Relaxed structures: Rb2LiAlF6

Biaxial strain was applied to Rb2LiAlF6 in the (11-20) plane. Positive strain is tensile. The atoms and the rest of the lattice relaxed, so that the only stress is the imposed one.

Rb2LiAlF6 (P-3m1), -1% biaxial strain in the (11-20) plane, relaxed in HSE06:
{"group": "C2/m", "cell": {"a": 10.213, "b": 5.981, "c": 4.904, "beta": 90.0}, "sites": [["Al", "2c", 0, 0, 0.5], ["F", "4i", 0.1412, 0, 0.7224], ["F", "8j", 0.0706, 0.2091, 0.2774], ["Li", "2a", 0, 0, 0], ["Rb", "4i", 0.1662, 0.5, 0.7644]]}

Rb2LiAlF6 (P-3m1), -1% biaxial strain in the (11-20) plane, relaxed in PBEsol:
{"group": "C2/m", "cell": {"a": 10.064, "b": 5.894, "c": 4.889, "beta": 90.0}, "sites": [["Al", "2c", 0, 0, 0.5], ["F", "4i", 0.144, 0, 0.7238], ["F", "8j", 0.0719, 0.2132, 0.2761], ["Li", "2a", 0, 0, 0], ["Rb", "4i", 0.166, 0.5, 0.7638]]}

Rb2LiAlF6 (P-3m1), -1% biaxial strain in the (11-20) plane, relaxed in r2SCAN:
{"group": "C2/m", "cell": {"a": 10.05, "b": 5.891, "c": 4.851, "beta": 90.0}, "sites": [["Al", "2c", 0, 0, 0.5], ["F", "4i", 0.1436, 0, 0.7245], ["F", "8j", 0.0718, 0.2126, 0.2755], ["Li", "2a", 0, 0, 0], ["Rb", "4i", 0.1659, 0.5, 0.772]]}

Rb2LiAlF6 (P-3m1), -2% biaxial strain in the (11-20) plane, relaxed in HSE06:
{"group": "C2/m", "cell": {"a": 10.11, "b": 6.012, "c": 4.855, "beta": 90.0}, "sites": [["Al", "2c", 0, 0, 0.5], ["F", "4i", 0.1426, 0, 0.7237], ["F", "8j", 0.0712, 0.2084, 0.276], ["Li", "2a", 0, 0, 0], ["Rb", "4i", 0.1654, 0.5, 0.7679]]}

Rb2LiAlF6 (P-3m1), -2% biaxial strain in the (11-20) plane, relaxed in PBEsol:
{"group": "C2/m", "cell": {"a": 9.962, "b": 5.924, "c": 4.84, "beta": 90.0}, "sites": [["Al", "2c", 0, 0, 0.5], ["F", "4i", 0.1454, 0, 0.7251], ["F", "8j", 0.0726, 0.2125, 0.2747], ["Li", "2a", 0, 0, 0], ["Rb", "4i", 0.1653, 0.5, 0.7675]]}

Rb2LiAlF6 (P-3m1), -2% biaxial strain in the (11-20) plane, relaxed in r2SCAN:
{"group": "C2/m", "cell": {"a": 9.949, "b": 5.925, "c": 4.802, "beta": 90.0}, "sites": [["Al", "2c", 0, 0, 0.5], ["F", "4i", 0.1451, 0, 0.7256], ["F", "8j", 0.0725, 0.2117, 0.2742], ["Li", "2a", 0, 0, 0], ["Rb", "4i", 0.1649, 0.5, 0.7739]]}

Rb2LiAlF6 (P-3m1), -3% biaxial strain in the (11-20) plane, relaxed in HSE06:
{"group": "C2/m", "cell": {"a": 10.007, "b": 6.046, "c": 4.805, "beta": 90.0}, "sites": [["Al", "2c", 0, 0, 0.5], ["F", "4i", 0.1441, 0, 0.7248], ["F", "8j", 0.0719, 0.2077, 0.2747], ["Li", "2a", 0, 0, 0], ["Rb", "4i", 0.1646, 0.5, 0.7704]]}

Rb2LiAlF6 (P-3m1), -3% biaxial strain in the (11-20) plane, relaxed in PBEsol:
{"group": "C2/m", "cell": {"a": 9.86, "b": 5.959, "c": 4.79, "beta": 90.0}, "sites": [["Al", "2c", 0, 0, 0.5], ["F", "4i", 0.1469, 0, 0.7262], ["F", "8j", 0.0733, 0.2117, 0.2734], ["Li", "2a", 0, 0, 0], ["Rb", "4i", 0.1644, 0.5, 0.7702]]}

Rb2LiAlF6 (P-3m1), -3% biaxial strain in the (11-20) plane, relaxed in r2SCAN:
{"group": "C2/m", "cell": {"a": 9.847, "b": 5.963, "c": 4.753, "beta": 90.0}, "sites": [["Al", "2c", 0, 0, 0.5], ["F", "4i", 0.1466, 0, 0.7268], ["F", "8j", 0.0732, 0.2108, 0.2729], ["Li", "2a", 0, 0, 0], ["Rb", "4i", 0.1638, 0.5, 0.7752]]}

Rb2LiAlF6 (P-3m1), -3% biaxial strain in the (11-20) plane, other dimensions held, relaxed in HSE06:
{"group": "C2/m", "cell": {"a": 10.007, "b": 5.956, "c": 4.805, "beta": 90.0}, "sites": [["Al", "2c", 0, 0, 0.5], ["F", "4i", 0.144, 0, 0.7251], ["F", "8j", 0.0719, 0.2103, 0.2747], ["Li", "2a", 0, 0, 0], ["Rb", "4i", 0.1652, 0.5, 0.7719]]}

Rb2LiAlF6 (P-3m1), -3% biaxial strain in the (11-20) plane, other dimensions held, relaxed in PBEsol:
{"group": "C2/m", "cell": {"a": 9.86, "b": 5.869, "c": 4.79, "beta": 90.0}, "sites": [["Al", "2c", 0, 0, 0.5], ["F", "4i", 0.1468, 0, 0.7265], ["F", "8j", 0.0733, 0.2145, 0.2733], ["Li", "2a", 0, 0, 0], ["Rb", "4i", 0.165, 0.5, 0.7722]]}

Rb2LiAlF6 (P-3m1), -3% biaxial strain in the (11-20) plane, other dimensions held, relaxed in r2SCAN:
{"group": "C2/m", "cell": {"a": 9.847, "b": 5.861, "c": 4.753, "beta": 90.0}, "sites": [["Al", "2c", 0, 0, 0.5], ["F", "4i", 0.1465, 0, 0.727], ["F", "8j", 0.0732, 0.2139, 0.2729], ["Li", "2a", 0, 0, 0], ["Rb", "4i", 0.1647, 0.5, 0.7766]]}
